Computed properties of RbNaO6 (C2/m)

This crystal was built from RbKO6 (C2/m) by replacing K by Na.

How was it computed?
r2SCAN: meta-GGA DFT (our DFT code), gave the structure
HSE06: hybrid DFT (our DFT code), relaxed for itself
PBEsol: plane-wave DFT (our DFT code), relaxed for itself

Computing times, on virtual CPUs of a shared Intel Xeon server
Method | k-points | One run
r2SCAN (our DFT code) | 8×8×5 | 3 min on 1 CPU
PBEsol (our DFT code) | 8×8×5 | 2 min on 1 CPU
r2SCAN (our DFT code, second run) | 8×8×5 | 1.7 min on 1 CPU
HSE06 (our DFT code) | 7×7×4 | 4.1 min on 2 CPUs
One run is the wall time to compute the 8-atom cell from scratch, at fixed geometry with those k-points, plus any analysis of its bands, orbitals and charges, which differs between methods.

A machine-learned potential finds that this structure, once disturbed, distorts and gains at least 24 meV per atom. HSE06 tends to make a metal's bands too wide and its moments too large, so a GGA is often nearer to measurement. The density of states is a broadened average over interpolated bands, and can be 20% or more from the value at the Fermi level itself.

Where are the atoms?
data_RbNaO6
_symmetry_space_group_name_H-M 'C2/m'
_symmetry_Int_Tables_number 12
_cell_length_a 6.825
_cell_length_b 5.428
_cell_length_c 6.533
_cell_angle_alpha 90
_cell_angle_beta 94.87
_cell_angle_gamma 90
loop_
_atom_site_label
_atom_site_fract_x
_atom_site_fract_y
_atom_site_fract_z
O1 0.149 0 0.4103
O2 0.1571 0 0.6056
O3 0.4427 0 0.0764
Na1 0 0.5 0.5
Rb1 0 0 0

What does the calculation predict?
Property | Method and value
Formation energy (eV/atom) | r2SCAN gives −0.527, HSE06 gives −0.255, PBEsol gives −0.602
Volume per atom (Å³) | r2SCAN gives 15.07, HSE06 gives 15.77, PBEsol gives 15.10
Density of states at E_F (states/eV per atom) | r2SCAN gives 1.51, HSE06 gives 0.78, PBEsol gives 1.49
Highest phonon at Γ (cm⁻¹) | r2SCAN gives 1359, HSE06 gives 1413, PBEsol gives 1335

It has no band gap in r2SCAN, and the states at the Fermi level are mainly O p. It has none in HSE06 either. The machine-learned potential MACE-MPA-0 disagrees on the formation energy, giving −0.811 eV/atom. The hybrid HSE06 in the program VASP has no result, as it failed a test of convergence.

What is known of its stability?
At 0 K, r2SCAN finds it unstable, with imaginary vibration at the zone centre (down to 96i cm⁻¹).